Computed properties of TiGeTe6 (C2/m)

The starting structure is Materials Project mp-574169.

We optimised the atoms and lattice with plane-wave r2SCAN+D3(BJ) in our DFT code, keeping the symmetry. We then ran the hybrid HSE06+D3(BJ) (our DFT code) on the result. For comparison we relaxed it with rVV10 (our DFT code).

Computing times, on virtual CPUs of a shared AMD EPYC server
Method | k-points | One run
r2SCAN+D3(BJ) (our DFT code) | 6×6×6 | 3.6 min on 8 CPUs
r2SCAN+D3(BJ) (VASP) | 6×6×6 | not given
rVV10 (our DFT code) | 6×6×6 | 2.1 min on 4 CPUs
r2SCAN+rVV10 (VASP) | 6×6×6 | not given
MS1 (VASP) | 6×6×6 | not given
HSE06+D3(BJ) (our DFT code) | 4×4×4 | 2.4 min on 8 CPUs
HSEsol+SOC (our DFT code) | 4×4×4 | 9.6 min on 16 CPUs
PBEsol+DMFT (w2dynamics) | 10×10×10 | not given
One run is the wall time to compute the 16-atom cell from scratch, at fixed geometry with those k-points, plus any analysis of its bands, orbitals and charges, which differs between methods. Semilocal runs correct the energies, forces and stresses of HSE06+D3(BJ) (our DFT code) and HSEsol+SOC (our DFT code) for a coarse k-mesh, and a single run's time leaves them out. DMFT's k-points and times are for primitive cells, which can have fewer atoms, and one run covers its bands and all the iterations of its loop.

Spin-orbit coupling is left out of the properties listed below, though the crystal holds Te. The HSE06+D3(BJ) k-mesh is coarse, which can put its gap about 0.05 eV off.

data_TiGeTe6
_symmetry_space_group_name_H-M 'C2/m'
_symmetry_Int_Tables_number 12
_cell_length_a 14.253
_cell_length_b 3.911
_cell_length_c 17.609
_cell_angle_alpha 90
_cell_angle_beta 104.92
_cell_angle_gamma 90
loop_
_atom_site_label
_atom_site_fract_x
_atom_site_fract_y
_atom_site_fract_z
Ti1 0.2357 0 0.2598
Ge1 0.2201 0 0.4066
Te1 0.0896 0 0.1162
Te2 0.1279 0 0.6544
Te3 0.8177 0 0.1802
Te4 0.6549 0 0.0187
Te5 0.3748 0 0.5362
Te6 0.5852 0 0.2543

At 0 K, the machine-learned potential PET-OMat-S+D3(BJ) finds no imaginary vibration in a supercell of 32 atoms.

Band gap (eV): r2SCAN+D3(BJ) gives 0.38, HSE06+D3(BJ) gives 0.55, rVV10 gives 0.23
Formation energy (eV/atom): r2SCAN+D3(BJ) gives −0.335, rVV10 gives −0.253
Volume per atom (Å³): r2SCAN+D3(BJ) gives 29.64, rVV10 gives 30.83
Harmonic-mean electron mass (m_e): r2SCAN+D3(BJ) gives 0.244, HSE06+D3(BJ) gives 0.237

In r2SCAN+D3(BJ) the gap is indirect; the valence edge is mainly Te p. Local-orbital rev-vdW-DF2 in the program CP2K disagrees on the harmonic-mean electron mass, giving 0.131 m_e. Dynamical mean-field theory (PBEsol+DMFT in w2dynamics; U = 3.7 eV and J = 0.57 eV on Ti d; a static U of 2 eV on Te p) describes the paramagnet at 600 K. Such results depend on U and J, and a gap is typically 0.6 eV off. The paramagnet is an insulator, whose states are 10% Ti d just below the gap and 54% just above. It has a gap of about 0.3 eV and no large unscreened d moment.